Relaxed structures: La2Rh4ZnGa3

In La2Rh4ZnGa3, one Zn atom in 4 was replaced by Li, Al or Ni. All runs used one cell of 40 atoms, in which the atoms and the lattice relaxed.

La2Rh4ZnGa3 (P-4m2), relaxed in r2SCAN:
{"group": "P-4m2", "cell": {"a": 4.321, "c": 10.041}, "sites": [["Ga", "1d", 0, 0, 0.5], ["Ga", "2g", 0, 0.5, 0.8778], ["La", "2g", 0, 0.5, 0.2402], ["Rh", "1a", 0, 0, 0], ["Rh", "1b", 0.5, 0.5, 0], ["Rh", "2g", 0, 0.5, 0.6284], ["Zn", "1c", 0.5, 0.5, 0.5]]}

La2Rh4ZnGa3 (P-4m2), relaxed in PBEsol:
{"group": "P-4m2", "cell": {"a": 4.275, "c": 10.026}, "sites": [["Ga", "1d", 0, 0, 0.5], ["Ga", "2g", 0, 0.5, 0.8766], ["La", "2g", 0, 0.5, 0.2407], ["Rh", "1a", 0, 0, 0], ["Rh", "1b", 0.5, 0.5, 0], ["Rh", "2g", 0, 0.5, 0.6298], ["Zn", "1c", 0.5, 0.5, 0.5]]}

La2Rh4ZnGa3 (P-4m2), relaxed in r2SCAN+rVV10:
{"group": "P-4m2", "cell": {"a": 4.302, "c": 10.009}, "sites": [["Ga", "1d", 0, 0, 0.5], ["Ga", "2g", 0, 0.5, 0.8774], ["La", "2g", 0, 0.5, 0.2405], ["Rh", "1a", 0, 0, 0], ["Rh", "1b", 0.5, 0.5, 0], ["Rh", "2g", 0, 0.5, 0.6286], ["Zn", "1c", 0.5, 0.5, 0.5]]}

Li substituting for Zn in La2Rh4ZnGa3 (P-4m2), 1 in 4, relaxed in r2SCAN:
{"group": "I-4m2", "cell": {"a": 8.629, "c": 20.12}, "sites": [["Ga", "8h", 0.2459, 0.2541, 0.25], ["Ga", "8i", 0, 0.2497, 0.5619], ["Ga", "8i", 0, 0.2507, 0.0601], ["La", "8i", 0, 0.2481, 0.8791], ["La", "8i", 0, 0.251, 0.3802], ["Li", "2c", 0, 0.5, 0.25], ["Rh", "2a", 0, 0, 0], ["Rh", "2b", 0, 0, 0.5], ["Rh", "4f", 0, 0.5, 0.5011], ["Rh", "8g", 0.2493, 0.2493, 0.5], ["Rh", "8i", 0, 0.2443, 0.184], ["Rh", "8i", 0, 0.2519, 0.6864], ["Zn", "2d", 0, 0.5, 0.75], ["Zn", "4e", 0, 0, 0.2519]]}

Li substituting for Zn in La2Rh4ZnGa3 (P-4m2), 1 in 4, relaxed in PBEsol:
{"group": "I-4m2", "cell": {"a": 8.527, "c": 20.13}, "sites": [["Ga", "8h", 0.2466, 0.2534, 0.25], ["Ga", "8i", 0, 0.2498, 0.5625], ["Ga", "8i", 0, 0.2507, 0.0609], ["La", "8i", 0, 0.2481, 0.8787], ["La", "8i", 0, 0.2508, 0.3798], ["Li", "2c", 0, 0.5, 0.25], ["Rh", "2a", 0, 0, 0], ["Rh", "2b", 0, 0, 0.5], ["Rh", "4f", 0, 0.5, 0.5009], ["Rh", "8g", 0.2493, 0.2493, 0.5], ["Rh", "8i", 0, 0.2458, 0.1835], ["Rh", "8i", 0, 0.2516, 0.6855], ["Zn", "2d", 0, 0.5, 0.75], ["Zn", "4e", 0, 0, 0.2514]]}

Li substituting for Zn in La2Rh4ZnGa3 (P-4m2), 1 in 4, relaxed in r2SCAN+rVV10:
{"group": "I-4m2", "cell": {"a": 8.59, "c": 20.061}, "sites": [["Ga", "8h", 0.2461, 0.2539, 0.25], ["Ga", "8i", 0, 0.2496, 0.5621], ["Ga", "8i", 0, 0.2507, 0.0603], ["La", "8i", 0, 0.2482, 0.879], ["La", "8i", 0, 0.251, 0.38], ["Li", "2c", 0, 0.5, 0.25], ["Rh", "2a", 0, 0, 0], ["Rh", "2b", 0, 0, 0.5], ["Rh", "4f", 0, 0.5, 0.5011], ["Rh", "8g", 0.2493, 0.2493, 0.5], ["Rh", "8i", 0, 0.245, 0.1841], ["Rh", "8i", 0, 0.2518, 0.6863], ["Zn", "2d", 0, 0.5, 0.75], ["Zn", "4e", 0, 0, 0.2517]]}

Al substituting for Zn in La2Rh4ZnGa3 (P-4m2), 1 in 4, relaxed in r2SCAN:
{"group": "I-4m2", "cell": {"a": 8.635, "c": 20.134}, "sites": [["Al", "2c", 0, 0.5, 0.25], ["Ga", "8h", 0.2497, 0.2502, 0.75], ["Ga", "8i", 0, 0.2497, 0.0614], ["Ga", "8i", 0, 0.2498, 0.5609], ["La", "8i", 0, 0.2488, 0.3804], ["La", "8i", 0, 0.2527, 0.8801], ["Rh", "2a", 0, 0, 0], ["Rh", "2b", 0, 0, 0.5], ["Rh", "4f", 0, 0.5, 0], ["Rh", "8g", 0.2497, 0.2497, 0], ["Rh", "8i", 0, 0.2509, 0.6854], ["Rh", "8i", 0, 0.2534, 0.1867], ["Zn", "2d", 0, 0.5, 0.75], ["Zn", "4e", 0, 0, 0.2503]]}

Al substituting for Zn in La2Rh4ZnGa3 (P-4m2), 1 in 4, relaxed in PBEsol:
{"group": "I-4m2", "cell": {"a": 8.546, "c": 20.091}, "sites": [["Al", "2c", 0, 0.5, 0.25], ["Ga", "8h", 0.2492, 0.2508, 0.75], ["Ga", "8i", 0, 0.2497, 0.0622], ["Ga", "8i", 0, 0.2502, 0.5613], ["La", "8i", 0, 0.2484, 0.3804], ["La", "8i", 0, 0.2526, 0.8798], ["Rh", "2a", 0, 0, 0], ["Rh", "2b", 0, 0, 0.5], ["Rh", "4f", 0, 0.5, 0.0004], ["Rh", "8g", 0.2495, 0.2495, 0], ["Rh", "8i", 0, 0.2508, 0.6845], ["Rh", "8i", 0, 0.2532, 0.1862], ["Zn", "2d", 0, 0.5, 0.75], ["Zn", "4e", 0, 0, 0.2504]]}

Al substituting for Zn in La2Rh4ZnGa3 (P-4m2), 1 in 4, relaxed in r2SCAN+rVV10:
{"group": "I-4m2", "cell": {"a": 8.598, "c": 20.071}, "sites": [["Al", "2c", 0, 0.5, 0.25], ["Ga", "8h", 0.2497, 0.2503, 0.75], ["Ga", "8i", 0, 0.2498, 0.0616], ["Ga", "8i", 0, 0.2499, 0.5611], ["La", "8i", 0, 0.2487, 0.3804], ["La", "8i", 0, 0.2525, 0.88], ["Rh", "2a", 0, 0, 0], ["Rh", "2b", 0, 0, 0.5], ["Rh", "4f", 0, 0.5, 0.0001], ["Rh", "8g", 0.2497, 0.2497, 0], ["Rh", "8i", 0, 0.2509, 0.6853], ["Rh", "8i", 0, 0.253, 0.1866], ["Zn", "2d", 0, 0.5, 0.75], ["Zn", "4e", 0, 0, 0.2504]]}

Ni substituting for Zn in La2Rh4ZnGa3 (P-4m2), 1 in 4, relaxed in r2SCAN:
{"group": "I-4m2", "cell": {"a": 8.624, "c": 20.054}, "sites": [["Ga", "8h", 0.2475, 0.2525, 0.25], ["Ga", "8i", 0, 0.2491, 0.5618], ["Ga", "8i", 0, 0.2494, 0.0608], ["La", "8i", 0, 0.2482, 0.8795], ["La", "8i", 0, 0.2527, 0.3777], ["Ni", "2c", 0, 0.5, 0.25], ["Rh", "2a", 0, 0, 0], ["Rh", "2b", 0, 0, 0.5], ["Rh", "4f", 0, 0.5, 0.5006], ["Rh", "8g", 0.2493, 0.2493, 0.5], ["Rh", "8i", 0, 0.248, 0.6869], ["Rh", "8i", 0, 0.2567, 0.1846], ["Zn", "2d", 0, 0.5, 0.75], ["Zn", "4e", 0, 0, 0.2455]]}

Ni substituting for Zn in La2Rh4ZnGa3 (P-4m2), 1 in 4, relaxed in PBEsol:
{"group": "I-4m2", "cell": {"a": 8.516, "c": 20.094}, "sites": [["Ga", "8h", 0.2477, 0.2524, 0.25], ["Ga", "8i", 0, 0.2491, 0.5626], ["Ga", "8i", 0, 0.2493, 0.0615], ["La", "8i", 0, 0.2486, 0.879], ["La", "8i", 0, 0.2527, 0.3773], ["Ni", "2c", 0, 0.5, 0.25], ["Rh", "2a", 0, 0, 0], ["Rh", "2b", 0, 0, 0.5], ["Rh", "4f", 0, 0.5, 0.5005], ["Rh", "8g", 0.2492, 0.2492, 0.5], ["Rh", "8i", 0, 0.2472, 0.686], ["Rh", "8i", 0, 0.2575, 0.1838], ["Zn", "2d", 0, 0.5, 0.75], ["Zn", "4e", 0, 0, 0.2452]]}

Ni substituting for Zn in La2Rh4ZnGa3 (P-4m2), 1 in 4, relaxed in r2SCAN+rVV10:
{"group": "I-4m2", "cell": {"a": 8.585, "c": 19.998}, "sites": [["Ga", "8h", 0.2476, 0.2524, 0.25], ["Ga", "8i", 0, 0.2492, 0.562], ["Ga", "8i", 0, 0.2493, 0.061], ["La", "8i", 0, 0.2483, 0.8793], ["La", "8i", 0, 0.2526, 0.3776], ["Ni", "2c", 0, 0.5, 0.25], ["Rh", "2a", 0, 0, 0], ["Rh", "2b", 0, 0, 0.5], ["Rh", "4f", 0, 0.5, 0.5005], ["Rh", "8g", 0.2493, 0.2493, 0.5], ["Rh", "8i", 0, 0.2479, 0.6868], ["Rh", "8i", 0, 0.2569, 0.1845], ["Zn", "2d", 0, 0.5, 0.75], ["Zn", "4e", 0, 0, 0.2454]]}
